Monoclinic Nb4Pd3Pt9 from first principles

Nb4Pd3Pt9 was built from NbPt3 (Pmmn) by replacing 25% of the Pt by Pd in an ordered pattern.

VASP relaxed the cell in r2SCAN, with PBE PAW potentials (Nb_sv, Pd, Pt), a 450 eV cutoff, Gaussian smearing of 0.1 eV. A copy was also relaxed with PBEsol (VASP) and the machine-learned potential PET-OMat-S.

Computing times, on virtual CPUs of a shared Intel Xeon server
Method | k-points | One run
r2SCAN (VASP) | 6×6×6 | 2.7 min on 16 CPUs
PBEsol (VASP) | 6×6×6 | 2.9 min on 8 CPUs
PET-OMat-S | n/a | under 1 s on 1 CPU
One run is the wall time to compute the 16-atom cell from scratch, at fixed geometry with those k-points, plus any analysis of its bands, orbitals and charges, which differs between methods.

The density of states is a broadened average over interpolated bands, and can be 20% or more from the value at the Fermi level itself.

data_Nb4Pd3Pt9
_symmetry_space_group_name_H-M 'Cm'
_symmetry_Int_Tables_number 8
_cell_length_a 9.792
_cell_length_b 9.172
_cell_length_c 7.399
_cell_angle_alpha 90
_cell_angle_beta 131.36
_cell_angle_gamma 90
loop_
_atom_site_label
_atom_site_fract_x
_atom_site_fract_y
_atom_site_fract_z
Nb1 0.1727 0.2488 0.5019
Nb2 0.5765 0 0.9996
Nb3 0.079 0 0.0004
Pt1 0.4216 0.2513 0.9995
Pt2 0.3276 0 0.4962
Pt3 0.8266 0 0.4972
Pd1 0.2947 0.2503 0.2497
Pt4 0.4582 0 0.252
Pt5 0.9572 0 0.2508
Pt6 0.0427 0.2499 0.7499
Pd2 0.7045 0 0.7498
Pt7 0.2068 0 0.7519

At 0 K, PET-OMat-S finds no imaginary vibration in a supercell of 64 atoms. Its r2SCAN energy of mixing from NbPt3 and NbPd3 in the Pmmn structure is −18 meV/atom.

Property | r2SCAN | PBEsol | PET-OMat-S
Formation energy (eV/atom) | −0.676 | −0.654 | −0.621
Volume per atom (Å³) | 15.59 | 15.26 | 15.89
Bulk modulus (GPa) | n/a | n/a | 232
Density of states within 0.4 eV of E_F (states/eV per atom) | 0.54 | 0.58 | n/a

It has no band gap in r2SCAN, and the states at the Fermi level are mainly Pt d and Nb d.